Relaxed structures: La5Ru2Ga

In La5Ru2Ga, one Ga atom in 4 was replaced by Zn or Pb. All runs used one cell of 32 atoms, in which the atoms and the lattice relaxed.

La5Ru2Ga (Fmmm), relaxed in PBEsol:
{"group": "Fmmm", "cell": {"a": 11.008, "b": 11.023, "c": 13.799}, "sites": [["Ga", "8f", 0.25, 0.25, 0.25], ["La", "8e", 0.25, 0.25, 0], ["La", "16m", 0, 0.1666, 0.135], ["La", "16n", 0.1667, 0, 0.3649], ["Ru", "8g", 0.1368, 0, 0], ["Ru", "8h", 0, 0.1367, 0.5]]}

La5Ru2Ga (Fmmm), relaxed in r2SCAN:
{"group": "Fmmm", "cell": {"a": 11.176, "b": 11.179, "c": 14.175}, "sites": [["Ga", "8f", 0.25, 0.25, 0.25], ["La", "8e", 0.25, 0.25, 0], ["La", "16m", 0, 0.1681, 0.1328], ["La", "16n", 0.1682, 0, 0.3669], ["Ru", "8g", 0.1392, 0, 0], ["Ru", "8h", 0, 0.1389, 0.5]]}

La5Ru2Ga (Fmmm), relaxed in HSE06:
{"group": "Fmmm", "cell": {"a": 11.167, "b": 11.176, "c": 14.292}, "sites": [["Ga", "8f", 0.25, 0.25, 0.25], ["La", "8e", 0.25, 0.25, 0], ["La", "16m", 0, 0.1691, 0.1317], ["La", "16n", 0.1694, 0, 0.3682], ["Ru", "8g", 0.1402, 0, 0], ["Ru", "8h", 0, 0.1401, 0.5]]}

La5Ru2Ga (Fmmm), relaxed in HISS:
{"group": "Fmmm", "cell": {"a": 11.197, "b": 11.2, "c": 14.319}, "sites": [["Ga", "8f", 0.25, 0.25, 0.25], ["La", "8e", 0.25, 0.25, 0], ["La", "16m", 0, 0.1698, 0.368], ["La", "16n", 0.1696, 0, 0.1319], ["Ru", "8g", 0.1441, 0, 0.5], ["Ru", "8h", 0, 0.1444, 0]]}

Zn substituting for Ga in La5Ru2Ga (Fmmm), 1 in 4, relaxed in PBEsol:
{"group": "C222", "cell": {"a": 11.041, "b": 13.735, "c": 11.053}, "sites": [["Ga", "2b", 0, 0.5, 0], ["Ga", "2c", 0, 0.5, 0.5], ["Ga", "2d", 0, 0, 0.5], ["La", "4g", 0, 0.2554, 0], ["La", "4h", 0, 0.2522, 0.5], ["La", "8l", 0.0795, 0.1168, 0.2508], ["La", "8l", 0.0887, 0.3866, 0.251], ["La", "8l", 0.249, 0.115, 0.9156], ["La", "8l", 0.2494, 0.115, 0.5837], ["Ru", "4k", 0.25, 0.25, 0.1121], ["Ru", "4k", 0.25, 0.25, 0.3863], ["Ru", "8l", 0.1129, 0.251, 0.7513], ["Zn", "2a", 0, 0, 0]]}

Zn substituting for Ga in La5Ru2Ga (Fmmm), 1 in 4, relaxed in r2SCAN (doubtful: the cells may differ in a second way, such as a distortion that only some of them made, so their differences needn't come from the stated change):
{"group": "C222", "cell": {"a": 11.262, "b": 14.065, "c": 11.19}, "sites": [["Ga", "2b", 0, 0.5, 0], ["Ga", "2c", 0, 0.5, 0.5], ["Ga", "2d", 0, 0, 0.5], ["La", "4g", 0, 0.2593, 0], ["La", "4h", 0, 0.2569, 0.5], ["La", "8l", 0.0676, 0.1203, 0.2512], ["La", "8l", 0.0996, 0.3864, 0.2511], ["La", "8l", 0.248, 0.1173, 0.9173], ["La", "8l", 0.2482, 0.1172, 0.5827], ["Ru", "4k", 0.25, 0.25, 0.1099], ["Ru", "4k", 0.25, 0.25, 0.3892], ["Ru", "8l", 0.1096, 0.2505, 0.7516], ["Zn", "2a", 0, 0, 0]]}

Zn substituting for Ga in La5Ru2Ga (Fmmm), 1 in 4, relaxed in HSE06 (doubtful: the cells may differ in a second way, such as a distortion that only some of them made, so their differences needn't come from the stated change):
{"group": "C222", "cell": {"a": 11.309, "b": 14.114, "c": 11.2}, "sites": [["Ga", "2b", 0, 0.5, 0], ["Ga", "2c", 0, 0.5, 0.5], ["Ga", "2d", 0, 0, 0.5], ["La", "4g", 0, 0.2601, 0], ["La", "4h", 0, 0.2575, 0.5], ["La", "8l", 0.0649, 0.1211, 0.2518], ["La", "8l", 0.103, 0.3851, 0.2513], ["La", "8l", 0.2476, 0.1181, 0.5819], ["La", "8l", 0.2478, 0.1181, 0.9166], ["Ru", "4k", 0.25, 0.25, 0.1067], ["Ru", "4k", 0.25, 0.25, 0.3913], ["Ru", "8l", 0.107, 0.2487, 0.7523], ["Zn", "2a", 0, 0, 0]]}

Pb substituting for Ga in La5Ru2Ga (Fmmm), 1 in 4, relaxed in PBEsol:
{"group": "C222", "cell": {"a": 11.052, "b": 13.947, "c": 11.05}, "sites": [["Ga", "2b", 0, 0.5, 0], ["Ga", "2c", 0, 0.5, 0.5], ["Ga", "2d", 0, 0, 0.5], ["La", "4g", 0, 0.2491, 0], ["La", "4h", 0, 0.251, 0.5], ["La", "8l", 0.0779, 0.3855, 0.2499], ["La", "8l", 0.092, 0.1185, 0.2542], ["La", "8l", 0.2451, 0.3823, 0.9134], ["La", "8l", 0.2497, 0.3848, 0.5834], ["Pb", "2a", 0, 0, 0], ["Ru", "4k", 0.25, 0.25, 0.1118], ["Ru", "4k", 0.25, 0.25, 0.388], ["Ru", "8l", 0.1118, 0.252, 0.7484]]}

Pb substituting for Ga in La5Ru2Ga (Fmmm), 1 in 4, relaxed in r2SCAN (doubtful: the cells may differ in a second way, such as a distortion that only some of them made, so their differences needn't come from the stated change):
{"group": "C222", "cell": {"a": 11.318, "b": 14.235, "c": 11.191}, "sites": [["Ga", "2b", 0, 0.5, 0], ["Ga", "2c", 0, 0.5, 0.5], ["Ga", "2d", 0, 0, 0.5], ["La", "4g", 0, 0.2456, 0], ["La", "4h", 0, 0.2444, 0.5], ["La", "8l", 0.0623, 0.3809, 0.2506], ["La", "8l", 0.1083, 0.1186, 0.2532], ["La", "8l", 0.2453, 0.3809, 0.9153], ["La", "8l", 0.2482, 0.3829, 0.5822], ["Pb", "2a", 0, 0, 0], ["Ru", "4k", 0.25, 0.25, 0.109], ["Ru", "4k", 0.25, 0.25, 0.3898], ["Ru", "8l", 0.1089, 0.2523, 0.7485]]}

Pb substituting for Ga in La5Ru2Ga (Fmmm), 1 in 4, relaxed in HSE06 (doubtful: the cells may differ in a second way, such as a distortion that only some of them made, so their differences needn't come from the stated change):
{"group": "C222", "cell": {"a": 11.364, "b": 14.279, "c": 11.176}, "sites": [["Ga", "2b", 0, 0.5, 0], ["Ga", "2c", 0, 0.5, 0.5], ["Ga", "2d", 0, 0, 0.5], ["La", "4g", 0, 0.2435, 0], ["La", "4h", 0, 0.2418, 0.5], ["La", "8l", 0.0581, 0.3791, 0.2506], ["La", "8l", 0.1134, 0.1187, 0.2522], ["La", "8l", 0.2447, 0.3807, 0.9157], ["La", "8l", 0.2465, 0.3824, 0.5816], ["Pb", "2a", 0, 0, 0], ["Ru", "4k", 0.25, 0.25, 0.1071], ["Ru", "4k", 0.25, 0.25, 0.392], ["Ru", "8l", 0.1073, 0.2533, 0.7485]]}

Pb substituting for Ga in La5Ru2Ga (Fmmm), 1 in 4, relaxed in HISS (doubtful: the cells may differ in a second way, such as a distortion that only some of them made, so their differences needn't come from the stated change):
{"group": "C222", "cell": {"a": 11.396, "b": 14.337, "c": 11.192}, "sites": [["Ga", "2b", 0, 0.5, 0], ["Ga", "2c", 0, 0.5, 0.5], ["Ga", "2d", 0, 0, 0.5], ["La", "4g", 0, 0.2415, 0], ["La", "4h", 0, 0.2385, 0.5], ["La", "8l", 0.0512, 0.3776, 0.251], ["La", "8l", 0.1193, 0.1181, 0.2514], ["La", "8l", 0.2433, 0.3817, 0.9171], ["La", "8l", 0.2445, 0.3834, 0.579], ["Pb", "2a", 0, 0, 0], ["Ru", "4k", 0.25, 0.25, 0.1047], ["Ru", "4k", 0.25, 0.25, 0.3934], ["Ru", "8l", 0.1065, 0.2571, 0.7481]]}
